Relaxed structures: SiO2

In SiO2, every Si atom was replaced by Ti, Ge or Sn. Each began in the structure of SiO2, and the atoms and the lattice relaxed within its symmetry.

SiO2 (P3221), relaxed in MS2 (GPAW):
{"group": "P3_221", "cell": {"a": 4.924, "c": 5.433}, "sites": [["O", "6c", 0.137, 0.7267, 0.5533], ["Si", "3a", 0, 0.467, "1/3"]]}

SiO2 (P3221), relaxed in PW91 (SIESTA):
{"group": "P3_221", "cell": {"a": 4.928, "c": 5.45}, "sites": [["O", "6c", 0.1331, 0.7254, 0.555], ["Si", "3a", 0, 0.4661, "1/3"]]}

TiO2 (P3221), relaxed in LDA (VASP):
{"group": "P3_221", "cell": {"a": 5.668, "c": 6.235}, "sites": [["O", "6c", 0.2055, 0.781, 0.5051], ["Ti", "3a", 0, 0.4964, "1/3"]]}

TiO2 (P3221), relaxed in MS2 (GPAW):
{"group": "P3_221", "cell": {"a": 5.594, "c": 6.098}, "sites": [["O", "6c", 0.1496, 0.7306, 0.5453], ["Ti", "3a", 0, 0.4677, "1/3"]]}

TiO2 (P3221), relaxed in PW91 (SIESTA):
{"group": "P3_221", "cell": {"a": 5.674, "c": 6.256}, "sites": [["O", "6c", 0.1728, 0.7515, 0.5291], ["Ti", "3a", 0, 0.4804, "1/3"]]}

GeO2 (P3221), relaxed in LDA (VASP):
{"group": "P3_221", "cell": {"a": 4.889, "c": 5.626}, "sites": [["Ge", "3a", 0, 0.4449, "1/3"], ["O", "6c", 0.0785, 0.6877, 0.5822]]}

GeO2 (P3221), relaxed in MS2 (GPAW):
{"group": "P3_221", "cell": {"a": 4.971, "c": 5.709}, "sites": [["Ge", "3a", 0, 0.4493, "1/3"], ["O", "6c", 0.0821, 0.6914, 0.5818]]}

GeO2 (P3221), relaxed in PW91 (SIESTA):
{"group": "P3_221", "cell": {"a": 5.02, "c": 5.769}, "sites": [["Ge", "3a", 0, 0.4504, "1/3"], ["O", "6c", 0.082, 0.6923, 0.5823]]}

SnO2 (P3221), relaxed in MS2 (GPAW):
{"group": "P3_221", "cell": {"a": 5.251, "c": 6.248}, "sites": [["O", "6c", 0.0488, 0.6697, 0.5879], ["Sn", "3a", 0, 0.4313, "1/3"]]}

SnO2 (P3221), relaxed in PW91 (SIESTA):
{"group": "P3_221", "cell": {"a": 5.31, "c": 6.4}, "sites": [["O", "6c", 0.043, 0.6676, 0.5906], ["Sn", "3a", 0, 0.4332, "1/3"]]}
